Relaxed structures: Pb2SSe

Biaxial strain was applied to a sheet of Pb2SSe in its plane. Positive strain is tensile. Only the atoms relaxed in the strained cells.

A sheet of Pb2SSe, relaxed in LDA (VASP):
8
Lattice="8.41 0 0 0 4.2065 0 0 0 16.1317" pbc="T T F"
Se 1.308 0 6.641
Pb 7.544 2.103 6.636
Pb 3.477 2.103 6.698
S 5.513 0 6.825
S 7.613 2.103 9.286
Pb 1.239 0 9.414
Pb 5.582 0 9.475
Se 3.408 2.103 9.471

A sheet of Pb2SSe, +0.5% biaxial strain in its plane, relaxed in LDA (VASP):
8
Lattice="8.4522 0 0 0 4.2278 0 0 0 16.1317" pbc="T T F"
Se 1.314 0 6.641
Pb 7.583 2.114 6.647
Pb 3.494 2.114 6.702
S 5.541 0 6.818
S 7.651 2.114 9.293
Pb 1.246 0 9.409
Pb 5.609 0 9.465
Se 3.425 2.114 9.471

A sheet of Pb2SSe, +1% biaxial strain in its plane, relaxed in LDA (VASP):
8
Lattice="8.4942 0 0 0 4.2489 0 0 0 16.1317" pbc="T T F"
Se 1.321 0 6.641
Pb 3.51 2.124 6.706
Pb 7.622 2.124 6.656
S 5.568 0 6.813
S 7.689 2.124 9.299
Pb 1.253 0 9.406
Pb 5.636 0 9.456
Se 3.442 2.124 9.471

A sheet of Pb2SSe, +2% biaxial strain in its plane, relaxed in LDA (VASP):
8
Lattice="8.5783 0 0 0 4.2909 0 0 0 16.1317" pbc="T T F"
Se 1.334 0 6.642
Pb 3.543 2.145 6.712
Pb 7.699 2.145 6.672
S 5.624 0 6.804
S 7.765 2.145 9.307
Pb 1.267 0 9.399
Pb 5.689 0 9.44
Se 3.476 2.145 9.469
